Computed properties of Mg3Pb3Cu4In4 (C2/m)

Mg3Pb3Cu4In4 was derived from Mg3Ag2In2 (Cmmm) by replacing Ag by Cu, then replacing 50% of the Mg by Pb in an ordered pattern.

Method
PBEsol: plane-wave DFT (GPAW), gave the structure
PET-OMat-S: machine-learned potential, relaxed for itself

Computing times, on virtual CPUs of a shared Intel Xeon server
Method | k-points | One run
PBEsol (GPAW) | 10×10×3 | 5.4 min on 8 CPUs
r2SCAN (GPAW) | 10×10×3 | 13 min on 8 CPUs
PET-OMat-S | n/a | under 1 s on 1 CPU
One run is the wall time to compute the 14-atom cell from scratch, at fixed geometry with those k-points, plus any analysis of its bands, orbitals and charges, which differs between methods.

The density of states is a broadened average over interpolated bands, and can be 20% or more from the value at the Fermi level itself.

Properties
Formation energy (eV/atom): PBEsol gives 0.031, PET-OMat-S gives 0.049
Volume per atom (Å³): PBEsol gives 20.62, PET-OMat-S gives 21.95
Density of states within 0.4 eV of E_F (states/eV per atom): PBEsol gives 0.34

It has no band gap in PBEsol.

Stability
At 0 K, PET-OMat-S finds a vibration that is very soft or unstable. In PBEsol it is unstable against its elements.

Structure
The crystal is monoclinic, C2/m (No. 12), with a = 6.276 Å, b = 6.097 Å, c = 15.265 Å, β = 98.6°. Its sites are Pb 2a (0, 0, 0), 4i (0.573, 0, 0.2305); Mg 2b (0, 1/2, 0), 4i (0.078, 0, 0.2371); Cu 8j (0.288, 0.256, 0.1170); In 8j (0.156, 0.252, 0.5910).